Monoclinic Hg2Zn3SeS3Te from first principles

Hg2Zn3SeS3Te was modelled from Hg2Zn3Se4Te (R3m; itself made from ZnSe by substitution) by replacing 75% of the Se by S in an ordered pattern.

How was it computed?
We optimised the atoms and lattice with plane-wave r2SCAN in VASP, keeping the symmetry. We then ran the hybrid HSE06 (VASP) on the result.

Computing times, on virtual CPUs of a shared Intel Xeon server
Method | k-points | One run
r2SCAN (VASP) | 5×3×1 | not given
r2SCAN (GPAW) | 5×3×1 | 28 min on 8 CPUs
OFR2 (VASP) | 5×3×1 | not given
mBJ (VASP) | 5×3×1 | not given
revPBE0 (VASP) | 3×2×1 | not given
HSE06 (VASP) | 3×2×1 | not given
One run is the wall time to compute the 20-atom cell from scratch, at fixed geometry with those k-points, plus any analysis of its bands, orbitals and charges, which differs between methods.

Spin-orbit coupling is left out of the properties listed below, though the crystal holds Hg and Te. The formation energy's elemental references include the S8 molecule.

What does the calculation predict?
Band gap (eV): r2SCAN gives 0.06, HSE06 gives 0.58
Formation energy (eV/atom): r2SCAN gives −0.525
Volume per atom (Å³): r2SCAN gives 24.51

The r2SCAN gap is so narrow that the bands may be crossed or inverted. revPBE0 typically makes a semiconductor's gap 0.6 eV too wide. The hybrid revPBE0 in the program VASP disagrees on the band gap, giving 1.27 eV.

What is known of its stability?
At 0 K, the machine-learned potential PET-OMAD-S finds no imaginary vibration in a supercell of 40 atoms.

Where are the atoms?
The crystal is monoclinic (Pm). Its primitive cell in extended XYZ format, in Å:
20
Lattice="4.1021 0 0 0 -7.0884 0.0007 0 2.3644 -16.862" pbc="T T T"
Zn 0 -4.715 -16.623
Zn 2.051 -1.172 -16.624
Zn 2.051 1.144 -13.637
Zn 0 -2.303 -13.628
Zn 2.051 -5.901 -3.406
Zn 0 -2.383 -3.425
S 2.051 1.186 -15.967
S 0 -2.348 -15.965
S 0 0.015 -12.972
S 0 -4.753 -9.31
S 2.051 -5.873 -5.714
S 0 -2.43 -5.727
Se 2.051 -3.54 -12.887
Se 2.051 -1.12 -9.221
Te 0 -0.011 -2.403
Te 2.051 -3.543 -2.386
Hg 0 0.012 -10.441
Hg 2.051 -3.537 -10.226
Hg 0 -4.79 -6.805
Hg 2.051 -1.176 -6.54